Relaxed structures: V3Mn2Co

One point defect at a time was put into V3Mn2Co: Mn vacancy; Mn-on-Co antisite. The perfect cell has 24 atoms. Its lattice was held, and the atoms relaxed.

V3Mn2Co (P4/mmm), spin-polarized, relaxed in r2SCAN (doubtful):
{"group": "P4/mmm", "cell": {"a": 2.942, "c": 8.692}, "sites": [["Co", "1d", 0.5, 0.5, 0.5], ["Mn", "2h", 0.5, 0.5, 0.1675], ["V", "1a", 0, 0, 0], ["V", "2g", 0, 0, 0.3349]]}

A neutral Mn vacancy in V3Mn2Co (P4/mmm), 24-atom cell, spin-polarized, relaxed in r2SCAN (doubtful):
{"group": "I4mm", "cell": {"a": 5.884, "c": 17.384}, "sites": [["Co", "2a", 0, 0, 0.5016], ["Co", "2a", 0, 0, 0.9968], ["Co", "4b", 0, 0.5, 0.499], ["Mn", "2a", 0, 0, 0.1646], ["Mn", "2a", 0, 0, 0.6674], ["Mn", "2a", 0, 0, 0.8333], ["Mn", "4b", 0, 0.5, 0.1672], ["Mn", "4b", 0, 0.5, 0.3337], ["V", "8c", 0.245, 0.245, 0.4152], ["V", "8c", 0.247, 0.247, 0.2526], ["V", "8c", 0.2496, 0.2496, 0.083]]}

A neutral Mn vacancy in V3Mn2Co (P4/mmm), 24-atom cell, spin-polarized, relaxed in PBEsol:
{"group": "I4mm", "cell": {"a": 5.695, "c": 16.996}, "sites": [["Co", "2a", 0, 0, 0.5025], ["Co", "2a", 0, 0, 0.9969], ["Co", "4b", 0, 0.5, 0.0002], ["Mn", "2a", 0, 0, 0.1639], ["Mn", "2a", 0, 0, 0.6677], ["Mn", "2a", 0, 0, 0.8343], ["Mn", "4b", 0, 0.5, 0.1662], ["Mn", "4b", 0, 0.5, 0.3337], ["V", "8c", 0.2448, 0.2448, 0.4125], ["V", "8c", 0.2454, 0.2454, 0.2521], ["V", "8c", 0.25, 0.25, 0.0856]]}

A neutral Mn-on-Co antisite in V3Mn2Co (P4/mmm), 24-atom cell, spin-polarized, relaxed in r2SCAN (doubtful):
{"group": "I4/mmm", "cell": {"a": 5.884, "c": 17.384}, "sites": [["Co", "2a", 0, 0, 0], ["Co", "4c", 0, 0.5, 0], ["Mn", "2b", 0, 0, 0.5], ["Mn", "4e", 0, 0, 0.1668], ["Mn", "4e", 0, 0, 0.3337], ["Mn", "8g", 0, 0.5, 0.1666], ["V", "8f", 0.25, 0.25, 0.25], ["V", "16m", 0.2497, 0.2497, 0.0827]]}

A neutral Mn-on-Co antisite in V3Mn2Co (P4/mmm), 24-atom cell, spin-polarized, relaxed in PBEsol:
{"group": "I4/mmm", "cell": {"a": 5.695, "c": 16.996}, "sites": [["Co", "2a", 0, 0, 0], ["Co", "4c", 0, 0.5, 0], ["Mn", "2b", 0, 0, 0.5], ["Mn", "4e", 0, 0, 0.166], ["Mn", "4e", 0, 0, 0.3331], ["Mn", "8g", 0, 0.5, 0.1662], ["V", "8f", 0.25, 0.25, 0.25], ["V", "16m", 0.2486, 0.2486, 0.4151]]}
